Relaxed structures: CaMgAsCl

Hydrostatic pressure was applied to CaMgAsCl. The atoms and the lattice relaxed at each pressure.

CaMgAsCl (R-3m), relaxed in HSE06+D3 (VASP):
{"group": "R-3m", "cell": {"a": 4.282, "c": 37.46}, "sites": [["As", "6c", 0, 0, 0.3806], ["Ca", "6c", 0, 0, 0.0957], ["Cl", "6c", 0, 0, 0.2039], ["Mg", "6c", 0, 0, 0.3083]]}

CaMgAsCl (R-3m), relaxed in PBEsol+D3(BJ) (VASP) (doubtful: it relaxed to a cell whose proportions differ from the given one's by over 8%):
{"group": "R-3m", "cell": {"a": 4.287, "c": 34.229}, "sites": [["As", "6c", 0, 0, 0.3849], ["Ca", "6c", 0, 0, 0.1024], ["Cl", "6c", 0, 0, 0.1978], ["Mg", "6c", 0, 0, 0.3062]]}

CaMgAsCl (R-3m), relaxed in LDA (SIESTA) (doubtful: it relaxed to a cell whose proportions differ from the given one's by over 8%):
{"group": "R-3m", "cell": {"a": 4.326, "c": 33.48}, "sites": [["As", "6c", 0, 0, 0.386], ["Ca", "6c", 0, 0, 0.1046], ["Cl", "6c", 0, 0, 0.1963], ["Mg", "6c", 0, 0, 0.3053]]}

CaMgAsCl (R-3m), at 1.5 GPa, relaxed in HSE06+D3 (VASP):
{"group": "R-3m", "cell": {"a": 4.265, "c": 35.79}, "sites": [["As", "6c", 0, 0, 0.3824], ["Ca", "6c", 0, 0, 0.099], ["Cl", "6c", 0, 0, 0.2002], ["Mg", "6c", 0, 0, 0.3074]]}

CaMgAsCl (R-3m), at 1.5 GPa, relaxed in rVV10 (our DFT code):
{"group": "R-3m", "cell": {"a": 4.338, "c": 34.992}, "sites": [["As", "6c", 0, 0, 0.3844], ["Ca", "6c", 0, 0, 0.1023], ["Cl", "6c", 0, 0, 0.1978], ["Mg", "6c", 0, 0, 0.3063]]}

CaMgAsCl (R-3m), at 1.5 GPa, relaxed in r2SCAN+D3(BJ) (our DFT code):
{"group": "R-3m", "cell": {"a": 4.282, "c": 35.032}, "sites": [["As", "6c", 0, 0, 0.3835], ["Ca", "6c", 0, 0, 0.1009], ["Cl", "6c", 0, 0, 0.1987], ["Mg", "6c", 0, 0, 0.3067]]}

CaMgAsCl (R-3m), at 1.5 GPa, relaxed in LDA (SIESTA) (doubtful: it relaxed to a cell whose proportions differ from the given one's by over 8%):
{"group": "R-3m", "cell": {"a": 4.298, "c": 33.068}, "sites": [["As", "6c", 0, 0, 0.3864], ["Ca", "6c", 0, 0, 0.1049], ["Cl", "6c", 0, 0, 0.196], ["Mg", "6c", 0, 0, 0.3051]]}

CaMgAsCl (R-3m), at 3 GPa, relaxed in HSE06+D3 (VASP):
{"group": "R-3m", "cell": {"a": 4.253, "c": 34.701}, "sites": [["As", "6c", 0, 0, 0.3836], ["Ca", "6c", 0, 0, 0.101], ["Cl", "6c", 0, 0, 0.1983], ["Mg", "6c", 0, 0, 0.3067]]}

CaMgAsCl (R-3m), at 3 GPa, relaxed in rVV10 (our DFT code):
{"group": "R-3m", "cell": {"a": 4.316, "c": 34.295}, "sites": [["As", "6c", 0, 0, 0.3851], ["Ca", "6c", 0, 0, 0.1032], ["Cl", "6c", 0, 0, 0.197], ["Mg", "6c", 0, 0, 0.306]]}

CaMgAsCl (R-3m), at 3 GPa, relaxed in r2SCAN+D3(BJ) (our DFT code):
{"group": "R-3m", "cell": {"a": 4.266, "c": 34.207}, "sites": [["As", "6c", 0, 0, 0.3843], ["Ca", "6c", 0, 0, 0.1023], ["Cl", "6c", 0, 0, 0.1975], ["Mg", "6c", 0, 0, 0.3062]]}

CaMgAsCl (R-3m), at 3 GPa, relaxed in LDA (SIESTA):
{"group": "R-3m", "cell": {"a": 4.271, "c": 32.714}, "sites": [["As", "6c", 0, 0, 0.3867], ["Ca", "6c", 0, 0, 0.105], ["Cl", "6c", 0, 0, 0.1958], ["Mg", "6c", 0, 0, 0.3051]]}

CaMgAsCl (R-3m), at 6 GPa, relaxed in HSE06+D3 (VASP):
{"group": "R-3m", "cell": {"a": 4.222, "c": 33.421}, "sites": [["As", "6c", 0, 0, 0.3849], ["Ca", "6c", 0, 0, 0.103], ["Cl", "6c", 0, 0, 0.1967], ["Mg", "6c", 0, 0, 0.3061]]}

CaMgAsCl (R-3m), at 6 GPa, relaxed in rVV10 (our DFT code):
{"group": "R-3m", "cell": {"a": 4.269, "c": 33.397}, "sites": [["As", "6c", 0, 0, 0.3858], ["Ca", "6c", 0, 0, 0.1041], ["Cl", "6c", 0, 0, 0.1962], ["Mg", "6c", 0, 0, 0.3058]]}

CaMgAsCl (R-3m), at 6 GPa, relaxed in r2SCAN+D3(BJ) (our DFT code):
{"group": "R-3m", "cell": {"a": 4.228, "c": 33.211}, "sites": [["As", "6c", 0, 0, 0.3853], ["Ca", "6c", 0, 0, 0.1035], ["Cl", "6c", 0, 0, 0.1965], ["Mg", "6c", 0, 0, 0.3058]]}

CaMgAsCl (R-3m), at 6 GPa, relaxed in PBEsol+D3(BJ) (VASP):
{"group": "R-3m", "cell": {"a": 4.2, "c": 32.255}, "sites": [["As", "6c", 0, 0, 0.3868], ["Ca", "6c", 0, 0, 0.1047], ["Cl", "6c", 0, 0, 0.1958], ["Mg", "6c", 0, 0, 0.3053]]}

CaMgAsCl (R-3m), at 6 GPa, relaxed in LDA (SIESTA):
{"group": "R-3m", "cell": {"a": 4.223, "c": 32.128}, "sites": [["As", "6c", 0, 0, 0.3871], ["Ca", "6c", 0, 0, 0.1053], ["Cl", "6c", 0, 0, 0.1956], ["Mg", "6c", 0, 0, 0.3049]]}
